Relaxed structures: Sn2Ge2Si3

One point defect at a time was put into Sn2Ge2Si3: Si vacancy (site 6 of 6); Sn vacancy (next to 3 Ge and 1 Sn); Sn vacancy (next to 3 Si and 1 Sn). The perfect cell has 42 atoms. Its lattice was held, and the atoms relaxed.

Sn2Ge2Si3 (Cm), relaxed in r2SCAN:
{"group": "Cm", "cell": {"a": 7.145, "b": 4.125, "c": 23.728, "beta": 95.76}, "sites": [["Ge", "2a", 0.2162, 0.5, 0.1485], ["Ge", "2a", 0.251, 0.5, 0.253], ["Ge", "2a", 0.2891, 0, 0.8674], ["Ge", "2a", 0.355, 0.5, 0.5653], ["Si", "2a", 0.0062, 0, 0.0182], ["Si", "2a", 0.0392, 0, 0.1175], ["Si", "2a", 0.1377, 0, 0.413], ["Si", "2a", 0.3887, 0.5, 0.6663], ["Si", "2a", 0.428, 0, 0.2838], ["Si", "2a", 0.4612, 0, 0.3836], ["Sn", "2a", 0.0685, 0.5, 0.7057], ["Sn", "2a", 0.1085, 0.5, 0.8254], ["Sn", "2a", 0.1743, 0, 0.5233], ["Sn", "2a", 0.3264, 0, 0.9789]]}

Sn2Ge2Si3 (Cm), relaxed in PBEsol:
{"group": "Cm", "cell": {"a": 7.124, "b": 4.113, "c": 23.669, "beta": 95.76}, "sites": [["Ge", "2a", 0.2163, 0.5, 0.1486], ["Ge", "2a", 0.2511, 0.5, 0.2534], ["Ge", "2a", 0.2891, 0, 0.8677], ["Ge", "2a", 0.355, 0.5, 0.565], ["Si", "2a", 0.0063, 0, 0.0187], ["Si", "2a", 0.0394, 0, 0.1182], ["Si", "2a", 0.1374, 0, 0.4121], ["Si", "2a", 0.3887, 0.5, 0.666], ["Si", "2a", 0.428, 0, 0.2838], ["Si", "2a", 0.461, 0, 0.3836], ["Sn", "2a", 0.0687, 0.5, 0.7058], ["Sn", "2a", 0.1083, 0.5, 0.8253], ["Sn", "2a", 0.1741, 0, 0.5223], ["Sn", "2a", 0.3265, 0, 0.9793]]}

A neutral Sn vacancy (next to 3 Ge and 1 Sn) in Sn2Ge2Si3 (Cm), 42-atom cell, relaxed in r2SCAN:
41
Lattice="0 -7.1446 0 -6.1874 3.5723 0 2.0625 -1.1908 -23.6085" pbc="T T T"
Si -0.002 -4.753 -23.272
Si -2.072 -1.194 -23.272
Si -4.12 2.379 -23.272
Si 0 -4.749 -20.916
Si -2.075 -1.198 -20.916
Si -4.112 2.374 -20.917
Ge 0 0 -20.175
Ge -2.062 -3.573 -20.147
Ge -4.124 0 -20.147
Ge -2.062 -3.572 -17.661
Ge -4.125 0 -17.661
Ge -0.001 0 -17.676
Si -4.126 -2.382 -16.911
Si 0 -2.38 -16.911
Si -2.061 1.19 -16.907
Si -4.126 -2.383 -14.537
Si 0.001 -2.38 -14.537
Si -2.06 1.19 -14.531
Si 0.004 -4.761 -13.822
Si -2.062 -1.195 -13.822
Si -4.127 2.383 -13.822
Sn 0.006 -4.759 -11.193
Sn -2.063 -1.198 -11.193
Sn -4.132 2.385 -11.193
Ge -2.063 -3.59 -10.147
Ge -4.11 0.009 -10.147
Ge -0.016 0.009 -10.149
Si -2.062 -3.644 -7.757
Si -4.062 0.035 -7.757
Si -0.062 0.036 -7.759
Sn -4.125 -2.383 -6.845
Sn 0.001 -2.381 -6.845
Sn -2.062 1.19 -6.51
Sn -4.126 -2.387 -3.98
Sn 0.004 -2.378 -3.98
Ge -0.49 -5.04 -3.349
Ge -2.068 -0.628 -3.349
Ge -3.625 2.093 -3.346
Sn -0.026 -4.775 -0.677
Sn -2.065 -1.162 -0.677
Sn -4.103 2.369 -0.675

A neutral Sn vacancy (next to 3 Ge and 1 Sn) in Sn2Ge2Si3 (Cm), 42-atom cell, relaxed in PBEsol:
41
Lattice="0 -7.1245 0 -6.17 3.5622 0 2.0567 -1.1874 -23.5492" pbc="T T T"
Si -0.001 -4.74 -23.23
Si -2.066 -1.192 -23.23
Si -4.109 2.372 -23.229
Si 0.001 -4.734 -20.872
Si -2.069 -1.196 -20.872
Si -4.099 2.367 -20.872
Ge -2.056 -3.564 -20.106
Ge -4.112 0 -20.106
Ge 0 0 -20.139
Ge -2.057 -3.562 -17.612
Ge -4.113 0 -17.612
Ge -0.001 0 -17.632
Si -4.115 -2.376 -16.876
Si 0 -2.373 -16.876
Si -2.055 1.186 -16.869
Si -4.114 -2.377 -14.502
Si 0.001 -2.373 -14.502
Si -2.054 1.186 -14.492
Si 0.005 -4.747 -13.797
Si -2.056 -1.193 -13.797
Si -4.116 2.376 -13.797
Sn 0.006 -4.743 -11.168
Sn -2.059 -1.196 -11.168
Sn -4.123 2.38 -11.167
Ge -2.059 -3.582 -10.096
Ge -4.097 0.012 -10.096
Ge -0.021 0.012 -10.098
Si -2.055 -3.663 -7.704
Si -4.025 0.049 -7.704
Si -0.086 0.05 -7.706
Sn -4.112 -2.376 -6.807
Sn 0.002 -2.375 -6.807
Sn -2.054 1.186 -6.366
Sn -4.113 -2.378 -3.944
Sn 0.003 -2.373 -3.944
Ge -0.529 -5.054 -3.387
Ge -2.058 -0.577 -3.387
Ge -3.579 2.067 -3.38
Sn -0.025 -4.762 -0.712
Sn -2.059 -1.159 -0.712
Sn -4.092 2.363 -0.708
